Tetragonal TiNb2CN2 from first principles

The starting structure is that of NbN (Fm-3m), with 1/3 of the N replaced by C and 1/3 of the Nb replaced by Ti in one ordered arrangement.

Method
Structure relaxed by PBE in the program VASP. Relaxed separately: the machine-learned potential MACE-MPA-0.

Computing times, on virtual CPUs of a shared server
Method | k-points | One run
PBE (VASP) | 12×12×12 | 4.1 min on 1 CPU
MACE-MPA-0 | n/a | under 1 s on 1 CPU
One run is the wall time to compute the 6-atom cell from scratch, at fixed geometry with those k-points, plus any analysis of its bands, orbitals and charges, which differs between methods.

The density of states is a broadened average over interpolated bands, and can be 20% or more from the value at the Fermi level itself. The formation energy's elemental references include diamond-cubic C.

Structure
The crystal is tetragonal, I4mm (No. 107), with a = 3.111 Å, c = 13.165 Å. Its sites are C 2a (0, 0, 0.3371); N 2a (0, 0, 0.0015), 2a (0, 0, 0.6614); Ti 2a (0, 0, 0.4946); Nb 2a (0, 0, 0.1715), 2a (0, 0, 0.8338).

Properties
Property | Method and value
Formation energy (eV/atom) | PBE gives −1.106, MACE-MPA-0 gives −1.101
Volume per atom (Å³) | PBE gives 10.62, MACE-MPA-0 gives 10.65
Bulk modulus (GPa) | MACE-MPA-0 gives 288
Density of states at E_F (states/eV per atom) | PBE gives 0.41

It has no band gap in PBE, and the states at the Fermi level are mainly Nb d and Ti d.

Stability
At 0 K, MACE-MPA-0 finds no imaginary vibration in a supercell of 24 atoms.